Computed properties of Y5ScZn6 (Immm)

Y5ScZn6 was built from Y5HfZn6 (Immm) by replacing Hf by Sc.

How was it computed?
r2SCAN: meta-GGA DFT, gave the structure
HSE06: hybrid DFT, at the r2SCAN geometry
PBEsol: plane-wave DFT, relaxed for itself
PET-MAD-S 1.6: machine-learned potential, relaxed for itself

Computing times, on virtual CPUs of a shared Intel Xeon server
Method | k-points | One run
r2SCAN | 7×7×7 | 3.7 min on 1 CPU
PBEsol | 7×7×7 | 1.9 min on 1 CPU
r2SCAN+D3(BJ) | 7×7×7 | 2 min on 1 CPU
HSE06 | 7×7×7 | 52 s on 16 CPUs
PET-MAD-S 1.6 | n/a | under 1 s on 1 CPU
One run is the wall time to compute the 12-atom cell from scratch, at fixed geometry with those k-points, plus any analysis of its bands, orbitals and charges, which differs between methods.

HSE06 tends to make a metal's bands too wide and its moments too large, so a GGA is often nearer to measurement. The density of states is a broadened average over interpolated bands, and can be 20% or more from the value at the Fermi level itself.

What does the calculation predict?
Property | Method and value
Formation energy (eV/atom) | r2SCAN gives −0.396, PBEsol gives −0.351, PET-MAD-S 1.6 gives −0.406
Volume per atom (Å³) | r2SCAN gives 21.92, PBEsol gives 21.16, PET-MAD-S 1.6 gives 22.02
Bulk modulus (GPa) | PET-MAD-S 1.6 gives 64
Density of states within 0.4 eV of E_F (states/eV per atom) | r2SCAN gives 0.77, HSE06 gives 0.64, PBEsol gives 0.90

It has no band gap in r2SCAN. It has none in HSE06 either.

What is known of its stability?
At 0 K, PET-MAD-S 1.6 finds no imaginary vibration in a supercell of 24 atoms.

Where are the atoms?
Orthorhombic, Immm (No. 71), with a = 4.987 Å, b = 7.035 Å, c = 14.998 Å
Zn 4h (0, 0.227, 1/2), 8l (0, 0.262, 0.1608)
Y 2a (0, 0, 0), 4i (0, 0, 0.3298), 4j (1/2, 0, 0.1646)
Sc 2d (0, 1/2, 0)